Relaxed structures: VNbO5

A uniaxial stress strained VNbO5 along [100]. Positive strain is tensile. The atoms and the rest of the lattice relaxed, so that the only stress is the imposed one.

VNbO5 (P4/nmm), relaxed in r2SCAN+D3(BJ) (VASP):
{"group": "P4/nmm", "origin": 2, "cell": {"a": 6.767, "c": 4.001}, "sites": [["Nb", "2a", 0.25, 0.75, 0], ["O", "2c", 0.25, 0.25, 0.2315], ["O", "8i", 0.0226, 0.75, 0.2553], ["V", "2c", 0.25, 0.25, 0.8293]]}

VNbO5 (P4/nmm), relaxed in optB88-vdW (SIESTA):
{"group": "P4/nmm", "origin": 2, "cell": {"a": 6.798, "c": 4.052}, "sites": [["Nb", "2a", 0.25, 0.75, 0], ["O", "2c", 0.25, 0.25, 0.229], ["O", "8i", 0.0231, 0.75, 0.2591], ["V", "2c", 0.25, 0.25, 0.8298]]}

VNbO5 (P4/nmm), -0.75% uniaxial strain along [100], relaxed in r2SCAN+D3(BJ) (VASP):
{"group": "Pmmn", "origin": 2, "cell": {"a": 6.716, "b": 6.786, "c": 4.018}, "sites": [["Nb", "2a", 0.25, 0.25, 0.0044], ["O", "2b", 0.25, 0.75, 0.7696], ["O", "4e", 0.25, 0.0216, 0.255], ["O", "4f", 0.0239, 0.25, 0.7438], ["V", "2b", 0.25, 0.75, 0.17]]}

VNbO5 (P4/nmm), -0.75% uniaxial strain along [100], relaxed in rev-vdW-DF2 (VASP):
{"group": "Pmmn", "origin": 2, "cell": {"a": 6.747, "b": 6.814, "c": 4.078}, "sites": [["Nb", "2a", 0.25, 0.25, 0.0034], ["O", "2b", 0.25, 0.75, 0.7705], ["O", "4e", 0.25, 0.0221, 0.2525], ["O", "4f", 0.0238, 0.25, 0.7454], ["V", "2b", 0.25, 0.75, 0.1667]]}

VNbO5 (P4/nmm), -0.75% uniaxial strain along [100], relaxed in optB88-vdW (SIESTA):
{"group": "Pmmn", "origin": 2, "cell": {"a": 6.747, "b": 6.815, "c": 4.067}, "sites": [["Nb", "2a", 0.25, 0.25, 0.0034], ["O", "2b", 0.25, 0.75, 0.7719], ["O", "4e", 0.25, 0.0224, 0.2584], ["O", "4f", 0.0241, 0.25, 0.7395], ["V", "2b", 0.25, 0.75, 0.1696]]}

VNbO5 (P4/nmm), +0.75% uniaxial strain along [100], relaxed in r2SCAN+D3(BJ) (VASP):
{"group": "Pmmn", "origin": 2, "cell": {"a": 6.749, "b": 6.818, "c": 3.982}, "sites": [["Nb", "2a", 0.25, 0.25, 0.005], ["O", "2b", 0.25, 0.75, 0.7673], ["O", "4e", 0.25, 0.0212, 0.2548], ["O", "4f", 0.0237, 0.25, 0.7444], ["V", "2b", 0.25, 0.75, 0.1715]]}

VNbO5 (P4/nmm), +0.75% uniaxial strain along [100], relaxed in rev-vdW-DF2 (VASP):
{"group": "Pmmn", "origin": 2, "cell": {"a": 6.782, "b": 6.849, "c": 4.036}, "sites": [["Nb", "2a", 0.25, 0.25, 0.0038], ["O", "2b", 0.25, 0.75, 0.7682], ["O", "4e", 0.25, 0.0216, 0.2524], ["O", "4f", 0.0236, 0.25, 0.7459], ["V", "2b", 0.25, 0.75, 0.1687]]}

VNbO5 (P4/nmm), +0.75% uniaxial strain along [100], relaxed in optB88-vdW (SIESTA):
{"group": "Pmmn", "origin": 2, "cell": {"a": 6.781, "b": 6.849, "c": 4.034}, "sites": [["Nb", "2a", 0.25, 0.25, 0.0038], ["O", "2b", 0.25, 0.75, 0.7699], ["O", "4e", 0.25, 0.022, 0.2579], ["O", "4f", 0.0238, 0.25, 0.7403], ["V", "2b", 0.25, 0.75, 0.171]]}

VNbO5 (P4/nmm), +1.5% uniaxial strain along [100], relaxed in r2SCAN+D3(BJ) (VASP):
{"group": "Pmmn", "origin": 2, "cell": {"a": 6.729, "b": 6.869, "c": 3.959}, "sites": [["Nb", "2a", 0.25, 0.25, 0.0104], ["O", "2b", 0.25, 0.75, 0.7661], ["O", "4e", 0.25, 0.0197, 0.2545], ["O", "4f", 0.025, 0.25, 0.7442], ["V", "2b", 0.25, 0.75, 0.1728]]}

VNbO5 (P4/nmm), +1.5% uniaxial strain along [100], relaxed in rev-vdW-DF2 (VASP):
{"group": "Pmmn", "origin": 2, "cell": {"a": 6.765, "b": 6.9, "c": 4.012}, "sites": [["Nb", "2a", 0.25, 0.25, 0.0082], ["O", "2b", 0.25, 0.75, 0.767], ["O", "4e", 0.25, 0.0204, 0.2517], ["O", "4f", 0.0246, 0.25, 0.7453], ["V", "2b", 0.25, 0.75, 0.17]]}

VNbO5 (P4/nmm), +1.5% uniaxial strain along [100], relaxed in optB88-vdW (SIESTA):
{"group": "Pmmn", "origin": 2, "cell": {"a": 6.763, "b": 6.9, "c": 4.017}, "sites": [["Nb", "2a", 0.25, 0.25, 0.0087], ["O", "2b", 0.25, 0.75, 0.7686], ["O", "4e", 0.25, 0.0206, 0.257], ["O", "4f", 0.0249, 0.25, 0.7404], ["V", "2b", 0.25, 0.75, 0.1714]]}

VNbO5 (P4/nmm), +1.5% uniaxial strain along [100], other dimensions held, relaxed in r2SCAN+D3(BJ) (VASP):
{"group": "Pmmn", "origin": 2, "cell": {"a": 6.767, "b": 6.869, "c": 4.003}, "sites": [["Nb", "2a", 0.25, 0.25, 0.0068], ["O", "2b", 0.25, 0.75, 0.7668], ["O", "4e", 0.25, 0.0203, 0.2504], ["O", "4f", 0.0238, 0.25, 0.748], ["V", "2b", 0.25, 0.75, 0.1687]]}

VNbO5 (P4/nmm), +1.5% uniaxial strain along [100], other dimensions held, relaxed in rev-vdW-DF2 (VASP):
{"group": "Pmmn", "origin": 2, "cell": {"a": 6.798, "b": 6.9, "c": 4.057}, "sites": [["Nb", "2a", 0.25, 0.25, 0.0055], ["O", "2b", 0.25, 0.75, 0.7677], ["O", "4e", 0.25, 0.0208, 0.2479], ["O", "4f", 0.0237, 0.25, 0.7493], ["V", "2b", 0.25, 0.75, 0.1657]]}

VNbO5 (P4/nmm), +1.5% uniaxial strain along [100], other dimensions held, relaxed in optB88-vdW (SIESTA):
{"group": "Pmmn", "origin": 2, "cell": {"a": 6.798, "b": 6.9, "c": 4.051}, "sites": [["Nb", "2a", 0.25, 0.25, 0.0062], ["O", "2b", 0.25, 0.75, 0.7694], ["O", "4e", 0.25, 0.021, 0.254], ["O", "4f", 0.0241, 0.25, 0.7439], ["V", "2b", 0.25, 0.75, 0.1685]]}
